Computed properties of Al2Cl5F (C2)

Al2Cl5F was built from AlF3 (R32) by replacing 83.3% of the F by Cl in an ordered pattern.

Structure relaxed by PBEsol in the program VASP. Also run on that structure: G0W0@HSE06 (VASP) and the hybrid DD-RSH-CAM (VASP). Relaxed separately: the machine-learned potential SevenNet-l3i5.

Computing times, on virtual CPUs of a shared AMD EPYC server
Method | k-points | One run
PBEsol (VASP) | 6×6×6 | 6 min on 1 CPU
DD-RSH-CAM (VASP) | 3×3×3 | 4.9 min on 6 CPUs
G0W0@HSE06 (VASP) | 3×3×3 | 33 min on 16 CPUs
evGW@r2SCAN (VASP) | 3×3×3 | 14 min on 16 CPUs
G0W0+BSE (VASP) | 6×6×6 | 38 min on 16 CPUs
SevenNet-l3i5 | n/a | under 1 s on 1 CPU
One run is the wall time to compute the 8-atom cell from scratch, at fixed geometry with those k-points, plus any analysis of its bands, orbitals and charges, which differs between methods. One run of DD-RSH-CAM (VASP) leaves out the run for its permittivity. The time of a method with +BSE in its name includes its semilocal bands and screening, but not the run whose gap it borrows.

The G0W0@HSE06 gap is rough, as its basis and k-mesh aren't fully converged. DD-RSH-CAM is a range-separated dielectric-dependent hybrid on PBE, with full exact exchange at short range and a share 1/ε∞ at long range. Its range is here the published mean, and isn't fitted. By the cell's electronic permittivity in PBEsol, 1/ε∞ is 28.2%.

Property | Method and value
Band gap (eV) | PBEsol gives 3.21, G0W0@HSE06 gives 6.30, DD-RSH-CAM gives 5.93
Formation energy (eV/atom) | PBEsol gives −1.745, SevenNet-l3i5 gives −1.703
Volume per atom (Å³) | PBEsol gives 18.55, SevenNet-l3i5 gives 19.57
Mean static permittivity | PBEsol gives 9.9
Bulk modulus (GPa) | PBEsol gives 46, SevenNet-l3i5 gives 41
Harmonic-mean electron mass (m_e) | PBEsol gives 0.544

In PBEsol the gap is direct; the valence edge is mainly Cl p; the conduction edge is mainly Al s and Cl p. evGW@r2SCAN tends to overestimate gaps. The self-consistent evGW@r2SCAN in the program VASP gives a band gap of 6.71 eV. Excitons were added by the Bethe-Salpeter equation (G0W0+BSE, in VASP), on PBEsol bands moved rigidly to the gap of G0W0@HSE06. The equation's k-mesh and limited bands can put its refractive index 5% off, or 10% near the absorption edge. Too narrow a borrowed gap puts the excitons too low by as much, and an index too high. In G0W0+BSE, the mean refractive index at 589 nm is 1.87.

At 0 K, PBEsol finds no imaginary vibration at the zone centre. Its PBEsol energy of mixing from AlF3 and AlCl3 in the R-3c structure is +69 meV/atom.

The crystal is monoclinic, C2 (No. 5), with a = 9.734 Å, b = 5.954 Å, c = 6.281 Å, β = 125.4°. Its sites are Cl 2a (0, 0.639, 0), 4c (0.183, 0.161, 0.018), 4c (0.177, 0.320, 0.498); F 2b (0, 0.921, 1/2); Al 4c (0.270, 0.488, 0.268). Al has 5 Cl at 2.32 to 2.34 and 1 F at 1.88 Å.